Relaxed structures: MgMnC2O6

One point defect at a time was put into MgMnC2O6: C vacancy; Mn vacancy; Mg-on-Mn antisite. The perfect cell has 40 atoms. Its lattice was held, and the atoms relaxed.

A neutral C vacancy in MgMnC2O6 (R-3), 40-atom cell, spin-polarized, relaxed in r2SCAN:
{"group": "R3", "cell": {"a": 9.406, "c": 15.255}, "sites": [["C", "3a", 0, 0, 0.2421], ["C", "9b", 0, 0.5018, 0.2514], ["C", "9b", 0.1591, 0.8256, 0.0817], ["Mg", "3a", 0, 0, 0.9959], ["Mg", "9b", 0.169, 0.3524, 0.3407], ["Mn", "3a", 0, 0, 0.4993], ["Mn", "9b", 0.0018, 0.4906, 0.4952], ["O", "9b", 0.0022, 0.3649, 0.2493], ["O", "9b", 0.0228, 0.1847, 0.7593], ["O", "9b", 0.0237, 0.6867, 0.0853], ["O", "9b", 0.0284, 0.8323, 0.5857], ["O", "9b", 0.0406, 0.194, 0.0818], ["O", "9b", 0.1411, 0.1332, 0.2425], ["O", "9b", 0.1658, 0.6963, 0.5867], ["O", "9b", 0.172, 0.4686, 0.0787]]}

A neutral C vacancy in MgMnC2O6 (R-3), 40-atom cell, spin-polarized, relaxed in PBEsol:
{"group": "R3", "cell": {"a": 9.402, "c": 15.178}, "sites": [["C", "3a", 0, 0, 0.2419], ["C", "9b", 0.0002, 0.5011, 0.2507], ["C", "9b", 0.1583, 0.8247, 0.0825], ["Mg", "3a", 0, 0, 0.9952], ["Mg", "9b", 0.1692, 0.3532, 0.3408], ["Mn", "3a", 0, 0, 0.4992], ["Mn", "9b", 0.1557, 0.3333, 0.8284], ["O", "9b", 0.0011, 0.3629, 0.2487], ["O", "9b", 0.0219, 0.686, 0.0859], ["O", "9b", 0.0244, 0.1865, 0.7597], ["O", "9b", 0.0292, 0.8351, 0.5847], ["O", "9b", 0.0406, 0.1942, 0.0822], ["O", "9b", 0.1419, 0.1333, 0.2422], ["O", "9b", 0.1647, 0.696, 0.5863], ["O", "9b", 0.1741, 0.47, 0.08]]}

A neutral Mn vacancy in MgMnC2O6 (R-3), 40-atom cell, spin-polarized, relaxed in r2SCAN:
39
Lattice="0 -5.4306 -5.0849 -4.703 2.7153 -5.0849 4.703 2.7153 -5.0849" pbc="T T T"
Mn 2.344 -1.356 -12.706
O -0.59 -1.131 -11.405
C 0.008 0.008 -11.385
O 1.292 0.057 -11.386
O -0.678 1.095 -11.401
Mg -0.008 -2.713 -10.164
Mg 4.695 -2.713 -10.164
Mg 2.344 1.36 -10.164
O 1.121 -1.437 -9.066
O -1.831 -0.206 -9.064
O 0.608 1.747 -9.089
O -1.785 -2.418 -8.881
C 2.337 -1.428 -8.864
C -2.407 -1.288 -8.899
C -0.004 2.807 -8.909
O 0.596 3.96 -8.894
O 3.029 -2.559 -8.758
O -3.74 -1.333 -8.775
O 3.019 -0.316 -8.8
O -1.325 2.801 -8.756
Mn 2.344 -4.071 -7.621
Mn 4.695 0.002 -7.621
O 1.309 -2.797 -6.487
O 3.725 1.337 -6.467
O -3.045 2.563 -6.484
O -3.034 0.32 -6.442
C -2.352 1.432 -6.378
O 1.77 2.422 -6.361
O -0.612 -3.956 -6.348
C -0.012 -2.803 -6.334
C 2.392 1.292 -6.343
O -0.623 -1.743 -6.153
O 1.816 0.21 -6.178
O -1.136 1.442 -6.176
Mg 2.344 -1.356 -5.079
O -1.307 -0.053 -3.856
C -0.023 -0.004 -3.857
O 0.663 -1.09 -3.841
O 0.575 1.135 -3.837

A neutral Mn vacancy in MgMnC2O6 (R-3), 40-atom cell, spin-polarized, relaxed in PBEsol:
39
Lattice="0 -5.4281 -5.0592 -4.7008 2.714 -5.0592 4.7008 2.714 -5.0592" pbc="T T T"
Mn 2.343 -1.355 -12.642
O -0.604 -1.132 -11.347
C -0.001 0.007 -11.333
O 1.289 0.053 -11.346
O -0.684 1.1 -11.341
Mg -0.008 -2.712 -10.112
Mg 4.693 -2.712 -10.112
Mg 2.343 1.359 -10.112
O 1.109 -1.435 -9.027
O -1.818 -0.27 -9.041
O 0.618 1.725 -9.044
C -2.423 -1.34 -8.856
O -1.783 -2.48 -8.764
O -3.744 -1.379 -8.782
C 2.331 -1.429 -8.827
O 3.018 -0.32 -8.769
C 0.017 2.79 -8.839
O 0.64 3.945 -8.784
O 3.02 -2.569 -8.715
O -1.302 2.805 -8.709
Mn 2.343 -4.069 -7.583
Mn 4.693 0.002 -7.583
O 1.287 -2.8 -6.456
O -3.035 2.573 -6.45
O -0.656 -3.941 -6.381
O -3.033 0.324 -6.396
O 3.729 1.383 -6.384
O 1.767 2.485 -6.401
C -0.032 -2.786 -6.326
C 2.408 1.344 -6.31
C -2.347 1.433 -6.339
O -0.633 -1.721 -6.121
O 1.803 0.274 -6.124
O -1.124 1.439 -6.139
Mg 2.343 -1.355 -5.053
O 0.668 -1.096 -3.824
O -1.304 -0.049 -3.819
C -0.014 -0.003 -3.832
O 0.589 1.136 -3.818

A neutral Mg-on-Mn antisite in MgMnC2O6 (R-3), 40-atom cell, spin-polarized, relaxed in r2SCAN:
{"group": "R-3", "cell": {"a": 9.406, "c": 15.255}, "sites": [["C", "6c", 0, 0, 0.2533], ["C", "18f", 0.0024, 0.5003, 0.2517], ["Mg", "3a", 0, 0, 0], ["Mg", "3b", 0, 0, 0.5], ["Mg", "9e", 0, 0.5, 0], ["Mn", "9d", 0, 0.5, 0.5], ["O", "18f", 0.0055, 0.8662, 0.253], ["O", "18f", 0.0059, 0.3653, 0.2529], ["O", "18f", 0.0278, 0.8317, 0.5825], ["O", "18f", 0.0345, 0.1966, 0.081]]}

A neutral Mg-on-Mn antisite in MgMnC2O6 (R-3), 40-atom cell, spin-polarized, relaxed in PBEsol:
{"group": "R-3", "cell": {"a": 9.402, "c": 15.178}, "sites": [["C", "6c", 0, 0, 0.2528], ["C", "18f", 0.002, 0.5005, 0.2514], ["Mg", "3a", 0, 0, 0], ["Mg", "3b", 0, 0, 0.5], ["Mg", "9e", 0, 0.5, 0], ["Mn", "9d", 0, 0.5, 0.5], ["O", "18f", 0.0041, 0.8649, 0.2524], ["O", "18f", 0.0046, 0.3645, 0.2523], ["O", "18f", 0.0277, 0.832, 0.5826], ["O", "18f", 0.0328, 0.1962, 0.0813]]}
